Relaxed structures: Ti3CoPd2Ge3

Films of Ti3CoPd2Ge3 with (110) faces were cut to different thicknesses. Each has the bulk's composition, and bare surfaces. Indices refer to the conventional cell of the ordered crystal (Amm2). The in-plane lattice was held at the bulk's, and all atoms relaxed.

The (110) surface of Ti3CoPd2Ge3 (Amm2), 3.5 Å film, relaxed in PBE:
18
Lattice="12.0508 0 0 0 6.3843 0 0 0 16.2599" pbc="T T F"
Ge 9.523 3.221 6.666
Ge 5.611 3.141 6.771
Ti 3.233 1.918 6.956
Pd 10.009 0.734 7.155
Ge 1.124 3.345 7.307
Ti 5.388 5.8 7.538
Co 11.275 4.631 7.901
Pd 0.828 0.873 7.958
Ti 7.688 1.875 8.005
Pd 3.463 4.065 8.301
Ti 8.654 5.067 8.255
Co 5.067 1.439 8.359
Ti 10.954 2.608 8.722
Ge 3.167 0.153 8.953
Pd 6.333 3.926 9.105
Ti 1.058 5.11 9.304
Ge 10.731 6.333 9.489
Ge 6.819 0.029 9.594

The (110) surface of Ti3CoPd2Ge3 (Amm2), 5.3 Å film, relaxed in PBE:
27
Lattice="12.0508 0 0 0 6.3843 0 0 0 18.0344" pbc="T T F"
Ge 5.82 2.382 6.528
Ge 9.418 3.181 6.815
Pd 9.626 0.648 7.02
Ge 0.892 3.194 7.285
Ti 5.775 0.012 7.41
Ti 3.425 2.842 7.457
Pd 0.836 0.67 7.609
Co 11.077 4.563 7.673
Ge 3.214 6.281 8.036
Ti 7.73 1.843 8.336
Pd 6.004 4.079 8.279
Ti 8.558 4.853 8.683
Ge 10.895 0.042 9.017
Co 4.869 1.617 9.017
Ti 10.895 2.663 9.017
Ti 1.181 4.853 9.351
Ti 2.009 1.843 9.699
Pd 3.735 4.079 9.755
Ge 6.525 6.281 9.999
Pd 8.903 0.67 10.425
Co 10.712 4.563 10.362
Ti 3.963 0.012 10.625
Ti 6.314 2.842 10.578
Ge 8.847 3.194 10.75
Pd 0.113 0.648 11.014
Ge 0.32 3.181 11.219
Ge 3.919 2.382 11.506

The (110) surface of Ti3CoPd2Ge3 (Amm2), 7.1 Å film, relaxed in PBE:
36
Lattice="12.0508 0 0 0 6.3843 0 0 0 19.8089" pbc="T T F"
Ge 9.614 3.134 6.551
Ge 5.985 3.295 6.895
Pd 9.946 0.712 6.97
Ti 3.524 2.204 7.004
Co 11.276 4.503 7.514
Ti 5.406 5.854 7.502
Ge 1.199 3.265 7.585
Pd 0.637 0.814 8.021
Ti 7.814 1.858 8.019
Ti 8.457 4.938 8.094
Ge 3.02 0.02 8.263
Co 4.935 1.623 8.653
Pd 3.418 4.029 8.773
Ti 10.896 2.903 9.021
Ge 10.712 6.058 9.063
Pd 6.227 3.962 9.399
Ge 6.686 0.074 9.596
Ti 1.078 5.022 9.768
Ti 2.057 1.83 10.04
Ge 8.5 3.266 10.213
Pd 8.959 0.77 10.41
Ge 4.474 2.866 10.745
Ti 4.29 6.095 10.788
Pd 11.768 0.836 11.036
Co 10.251 4.815 11.156
Ge 0.115 3.212 11.546
Ti 6.729 1.746 11.715
Pd 2.498 4.006 11.788
Ti 7.372 5.05 11.789
Ge 1.936 0.073 12.224
Co 3.91 1.311 12.295
Ti 9.78 2.661 12.306
Pd 5.24 3.904 12.839
Ti 11.662 5.396 12.804
Ge 9.201 0.103 12.914
Ge 5.572 6.326 13.258
